Relaxed structures: NaSbSTe

In NaSbSTe, every Na atom was replaced by K or Tl. Each began in the structure of NaSbSTe, and the atoms and the lattice relaxed within its symmetry.

NaSbSTe (Pmm2), unstable to distortion according to a learned potential, relaxed in rVV10:
{"group": "Pmm2", "cell": {"a": 4.314, "b": 5.773, "c": 13.276}, "sites": [["Na", "1a", 0, 0, 0.0499], ["Na", "1a", 0, 0, 0.3416], ["Na", "1a", 0, 0, 0.6396], ["S", "1b", 0, 0.5, 0.6686], ["S", "1c", 0.5, 0, 0.1829], ["S", "1c", 0.5, 0, 0.5039], ["Sb", "1d", 0.5, 0.5, 0.1505], ["Sb", "1d", 0.5, 0.5, 0.4942], ["Sb", "1d", 0.5, 0.5, 0.7866], ["Te", "1b", 0, 0.5, 0.3443], ["Te", "1b", 0, 0.5, 0.9982], ["Te", "1c", 0.5, 0, 0.8398]]}
